Relaxed structures: CaF2

In CaF2, every Ca atom was replaced by Sr, Cd or Ba. Each began in the structure of CaF2, and the atoms and the lattice relaxed within its symmetry.

CaF2 (Fm-3m), relaxed in LDA (VASP):
{"group": "Fm-3m", "cell": {"a": 5.318}, "sites": [["Ca", "4a", 0, 0, 0], ["F", "8c", 0.25, 0.25, 0.25]]}

SrF2 (Fm-3m), relaxed in PBEsol+D3 (SIESTA):
{"group": "Fm-3m", "cell": {"a": 5.76}, "sites": [["F", "8c", 0.25, 0.25, 0.25], ["Sr", "4a", 0, 0, 0]]}

CdF2 (Fm-3m), relaxed in PBEsol (GPAW):
{"group": "Fm-3m", "cell": {"a": 5.377}, "sites": [["Cd", "4a", 0, 0, 0], ["F", "8c", 0.25, 0.25, 0.25]]}

CdF2 (Fm-3m), relaxed in PBEsol+D3 (SIESTA):
{"group": "Fm-3m", "cell": {"a": 5.385}, "sites": [["Cd", "4a", 0, 0, 0], ["F", "8c", 0.25, 0.25, 0.25]]}

BaF2 (Fm-3m), relaxed in r2SCAN+rVV10 (VASP):
{"group": "Fm-3m", "cell": {"a": 6.157}, "sites": [["Ba", "4a", 0, 0, 0], ["F", "8c", 0.25, 0.25, 0.25]]}

BaF2 (Fm-3m), relaxed in PBEsol+D3 (SIESTA):
{"group": "Fm-3m", "cell": {"a": 6.133}, "sites": [["Ba", "4a", 0, 0, 0], ["F", "8c", 0.25, 0.25, 0.25]]}

CdF2 (Fm-3m), held on the lattice of CaF2, relaxed in PBEsol (GPAW):
{"group": "Fm-3m", "cell": {"a": 5.425}, "sites": [["Cd", "4a", 0, 0, 0], ["F", "8c", 0.25, 0.25, 0.25]]}

CdF2 (Fm-3m), held on the lattice of CaF2, relaxed in LDA (VASP):
{"group": "Fm-3m", "cell": {"a": 5.318}, "sites": [["Cd", "4a", 0, 0, 0], ["F", "8c", 0.25, 0.25, 0.25]]}

CdF2 (Fm-3m), held on the lattice of CaF2, relaxed in PBEsol+D3 (SIESTA):
{"group": "Fm-3m", "cell": {"a": 5.416}, "sites": [["Cd", "4a", 0, 0, 0], ["F", "8c", 0.25, 0.25, 0.25]]}
